Orthorhombic HfZr2In9 from first principles

HfZr2In9 was derived from ZrIn3 (I4/mmm) by replacing 33.3% of the Zr by Hf in an ordered pattern.

Method
The geometry is from r2SCAN (500 eV cutoff) under symmetry constraints. Values from the hybrid HSE06 and PBEsol follow a separate relaxation.

Computing times, on virtual CPUs of a shared AMD EPYC server
Method | k-points | One run
r2SCAN | 7×7×7 | 82 s on 2 CPUs
PBEsol | 7×7×7 | 98 s on 1 CPU
r2SCAN+SOC | 7×7×7 | 2.2 min on 6 CPUs
HSE06 | 7×7×7 | 93 s on 16 CPUs
One run is the wall time to compute the 12-atom cell from scratch, at fixed geometry with those k-points, plus any analysis of its bands, orbitals and charges, which differs between methods.

HSE06 tends to make a metal's bands too wide and its moments too large, so a GGA is often nearer to measurement. The density of states is a broadened average over interpolated bands, and can be 20% or more from the value at the Fermi level itself.

Properties
Formation energy (eV/atom): r2SCAN gives −0.284, HSE06 gives −0.265, PBEsol gives −0.250
Volume per atom (Å³): r2SCAN gives 22.27, HSE06 gives 22.26, PBEsol gives 21.70
Bulk modulus (GPa): PBEsol gives 89
Density of states within 0.4 eV of E_F (states/eV per atom): r2SCAN gives 0.35, HSE06 gives 0.30, PBEsol gives 0.38
Shear modulus (GPa): PBEsol gives 55
Debye temperature from elasticity (K): PBEsol gives 295

It has no band gap in r2SCAN, and the states at the Fermi level are mainly Zr d and In p. It has none in HSE06 either. The machine-learned potential PET-OMat-S disagrees on the bulk modulus, giving 62 GPa.

Stability
At 0 K, r2SCAN finds no imaginary vibration at the zone centre.

Structure
The crystal is orthorhombic (Fmmm). Its primitive cell in fractional coordinates:
a, b, c = 5.776, 5.776, 9.507 Å; α, β, γ = 99.45°, 80.55°, 62.64°
Hf 0 0 0
Zr 0.3333 0.6667 0.3334
Zr 0.6667 0.3333 0.6666
In 0.8336 0.1664 0.3327
In 0.1664 0.8336 0.6673
In 0.5 0.5 0
In 0.9168 0.5832 0.1664
In 0.25 0.25 0.5
In 0.5832 0.9168 0.8336
In 0.4168 0.0832 0.1664
In 0.75 0.75 0.5
In 0.0832 0.4168 0.8336